Relaxed structures from a DFT study of Br on O's site in Cu2O (Pn-3m)

They can include metastable forms and reference structures, such as a clean host or a free molecule. Learned potentials proposed many of the starting structures, and made any amorphous part.

A periodic cell (BrCu36O17, charge +1), relaxed in HSE06:
54
Lattice="0 -4.2466 -8.4931 -8.4931 0 4.2466 -4.2466 8.4931 0" pbc="T T T"
O -3.194 1.087 -7.469
Cu -0.67 -2.173 -6.377
Cu -4.145 -2.023 -6.434
Cu -4.272 2.117 -6.4
Cu -6.366 4.213 -6.36
Cu -2.188 0.099 -6.295
O -5.17 -0.869 -5.467
O -9.543 3.171 -5.302
O -5.319 3.152 -5.308
O -1.216 -0.906 -5.119
Cu -6.434 -2.118 -4.888
Cu -8.497 -0.041 -4.295
Cu -10.613 2.101 -4.285
Cu -6.36 2.068 -4.251
Cu -4.277 4.232 -4.254
Cu -4.225 0.071 -4.215
Cu -8.517 4.222 -4.217
Cu -12.626 4.283 -4.208
Cu -2.235 -2.046 -4.12
Cu -2.069 2.04 -4.111
O -7.397 0.957 -3.227
O -3.203 1.06 -3.061
O -7.519 5.304 -3.14
Br -7.108 -2.873 -2.83
Cu -10.628 3.542 -2.167
Cu -4.223 6.38 -2.153
Cu -2.092 0.005 -2.054
Cu -6.294 0.064 -2.065
Cu -8.375 1.974 -2.063
Cu -4.272 2.158 -2.078
Cu -6.414 4.266 -2.121
Cu -8.421 6.434 -2.018
O -5.338 3.235 -1.069
O -5.269 -1.008 -0.984
O -5.198 7.472 -1.045
O -9.378 2.968 -0.902
Cu -4.194 0.043 0.042
Cu -2.113 2.131 -0.031
Cu -6.341 2.151 0.013
Cu -8.442 4.236 0.019
Cu -4.255 4.293 -0.049
Cu -6.322 6.431 -0.037
Cu -8.47 0.028 0.092
Cu -10.568 6.44 0.093
O -11.694 5.318 1.002
O -7.432 5.404 0.998
O -7.364 1.09 1.106
O -3.108 1.078 1.082
Cu -6.317 4.375 2.017
Cu -6.329 0.002 2.136
Cu -8.498 2.131 2.103
Cu -10.637 4.26 2.066
Cu -8.483 6.397 2.108
O -9.586 3.192 3.131

A periodic cell (BrCu36O17, charge +1), relaxed in HSE06:
54
Lattice="0 -4.2466 -8.4931 -8.4931 0 4.2466 -4.2466 8.4931 0" pbc="T T T"
O -3.133 1.065 -7.431
Cu -4.187 -2.12 -6.409
Cu -2.069 -0.013 -6.382
Cu -4.211 2.128 -6.381
Cu -6.386 4.251 -6.367
O -1.002 -1.125 -5.368
O -5.155 -0.964 -5.406
O -9.519 3.147 -5.348
O -5.275 3.219 -5.344
Cu -2.111 -2.138 -4.295
Cu -4.169 0.089 -4.293
Cu -10.537 2.021 -4.306
Cu -6.329 2.158 -4.277
Cu -8.402 4.191 -4.326
Cu -8.492 0.013 -4.249
Cu -4.269 4.258 -4.218
Cu -6.411 -1.443 -4.084
Br -11.362 4.928 -3.521
O -7.367 1.049 -3.239
O -7.448 5.313 -3.237
O -3.246 1.145 -3.126
Cu -8.428 -2.199 -2.212
Cu -4.263 -2.127 -2.164
Cu -2.224 -0.056 -2.214
Cu -4.255 6.311 -2.202
Cu -6.365 0.036 -2.089
Cu -8.427 2.046 -2.135
Cu -4.307 2.19 -2.072
Cu -6.403 4.256 -2.143
Cu -10.707 4.332 -1.4
O -5.438 7.293 -1.242
O -5.325 -1.081 -1.081
O -9.422 3.017 -0.974
O -5.365 3.234 -1.014
Cu -6.427 6.277 -0.1
Cu -8.478 -0.049 -0.017
Cu -4.258 -0.02 -0.031
Cu -0.751 0.118 0.026
Cu -6.378 2.109 0.035
Cu -2.162 2.162 0.009
Cu -8.409 4.139 0.042
Cu -4.23 4.272 0.007
Cu -10.609 6.387 0.023
Cu -10.561 2.054 0.07
O -3.181 1.033 1.027
O -7.435 1.011 1.073
O -11.624 5.266 1.055
O -7.419 5.285 1.06
Cu -6.308 -0.072 2.026
Cu -8.497 2.075 2.134
Cu -6.279 4.281 2.066
Cu -8.47 6.338 2.103
Cu -10.586 4.221 2.154
O -9.529 3.155 3.212

A periodic cell (BrCu36O17, charge +1), relaxed in DD-RSH-CAM:
54
Lattice="0 -4.2466 -8.4931 -8.4931 0 4.2466 -4.2466 8.4931 0" pbc="T T T"
O -3.191 1.116 -7.473
Cu -0.71 -2.162 -6.366
Cu -4.117 -1.999 -6.44
Cu -4.285 2.122 -6.407
Cu -6.362 4.211 -6.359
Cu -2.197 0.13 -6.282
O -5.15 -0.841 -5.493
O -9.544 3.174 -5.299
O -5.317 3.159 -5.314
O -1.244 -0.876 -5.091
Cu -6.434 -2.114 -4.935
Cu -8.487 -0.041 -4.287
Cu -10.615 2.105 -4.3
Cu -6.358 2.073 -4.252
Cu -4.269 4.234 -4.262
Cu -4.224 0.086 -4.222
Cu -8.52 4.228 -4.216
Cu -12.645 4.268 -4.222
Cu -2.252 -2.034 -4.107
Cu -2.054 2.029 -4.088
O -7.387 0.955 -3.225
O -3.21 1.066 -3.054
O -7.523 5.299 -3.137
Br -7.114 -2.893 -2.843
Cu -10.62 3.485 -2.173
Cu -4.23 6.369 -2.168
Cu -6.299 0.032 -2.072
Cu -2.107 -0.003 -2.058
Cu -4.276 2.161 -2.077
Cu -6.416 4.26 -2.122
Cu -8.355 1.957 -2.046
Cu -8.457 6.418 -2.025
O -5.334 3.236 -1.068
O -5.218 7.45 -1.066
O -5.261 -1.001 -0.97
O -9.352 2.938 -0.877
Cu -2.104 2.134 -0.041
Cu -6.334 2.152 0.023
Cu -8.432 4.221 0.026
Cu -4.249 4.302 -0.05
Cu -6.338 6.422 -0.049
Cu -8.475 0.041 0.114
Cu -4.181 0.052 0.055
Cu -10.578 6.425 0.065
O -11.687 5.31 1.001
O -7.44 5.407 0.999
O -7.352 1.095 1.137
O -3.08 1.091 1.088
Cu -6.306 4.399 2.007
Cu -6.33 -0.011 2.14
Cu -8.501 2.132 2.107
Cu -10.63 4.255 2.067
Cu -8.49 6.398 2.106
O -9.573 3.193 3.138

A periodic cell (BrCu36O17, charge +1), relaxed in DD-RSH-CAM:
54
Lattice="0 -4.2466 -8.4931 -8.4931 0 4.2466 -4.2466 8.4931 0" pbc="T T T"
O -3.165 1.089 -7.456
Cu -4.149 -2.112 -6.458
Cu -2.11 0.03 -6.385
Cu -4.221 2.157 -6.399
Cu -6.371 4.24 -6.364
O -5.099 -0.914 -5.486
O -1.076 -1.049 -5.315
O -9.532 3.164 -5.327
O -5.273 3.222 -5.33
Cu -2.15 -2.12 -4.277
Cu -8.5 -0.006 -4.271
Cu -4.156 0.118 -4.322
Cu -10.574 2.072 -4.293
Cu -6.331 2.141 -4.285
Cu -8.441 4.205 -4.295
Cu -6.359 -1.449 -4.195
Cu -4.251 4.255 -4.229
Br -7.188 -3.468 -3.462
O -7.371 1.013 -3.267
O -7.459 5.3 -3.222
O -3.25 1.145 -3.125
Cu -4.273 -2.137 -2.162
Cu -2.245 -0.071 -2.223
Cu -4.264 6.29 -2.224
Cu -8.506 -2.121 -2.149
Cu -6.362 0.011 -2.127
Cu -8.398 2.011 -2.134
Cu -4.309 2.186 -2.078
Cu -6.41 4.24 -2.143
Cu -10.632 4.27 -1.408
O -5.477 7.246 -1.278
O -5.33 -1.078 -1.096
O -5.364 3.225 -1.026
O -9.361 2.963 -0.929
Cu -6.464 6.265 -0.11
Cu -8.486 -0.023 0.011
Cu -4.253 -0.028 -0.039
Cu -0.731 0.042 -0.004
Cu -6.361 2.104 0.034
Cu -2.143 2.132 -0.011
Cu -4.241 4.28 -0.017
Cu -10.602 6.387 0.002
Cu -10.539 2.037 0.096
Cu -8.391 4.125 0.076
O -3.146 1.007 1.012
O -11.61 5.27 1.027
O -7.413 1.021 1.085
O -7.448 5.31 1.078
Cu -6.268 4.319 2.036
Cu -6.317 -0.046 2.071
Cu -8.478 2.076 2.144
Cu -10.583 4.214 2.13
Cu -8.49 6.356 2.122
O -9.539 3.145 3.198
